Relaxed structures: Fe5Co4Pt

In Fe5Co4Pt, every Co atom was replaced by Mn, Cu or Pd. Each began in the structure of Fe5Co4Pt, and the atoms and the lattice relaxed within its symmetry.

Fe5Pd4Pt (P4/mmm), held on the lattice of Fe5Co4Pt, spin-polarized, relaxed in PBEsol:
{"group": "P4/mmm", "cell": {"a": 2.755, "c": 15.122}, "sites": [["Fe", "1a", 0, 0, 0], ["Fe", "2g", 0, 0, 0.1982], ["Fe", "2g", 0, 0, 0.3972], ["Pd", "2h", 0.5, 0.5, 0.0991], ["Pd", "2h", 0.5, 0.5, 0.2968], ["Pt", "1d", 0.5, 0.5, 0.5]]}
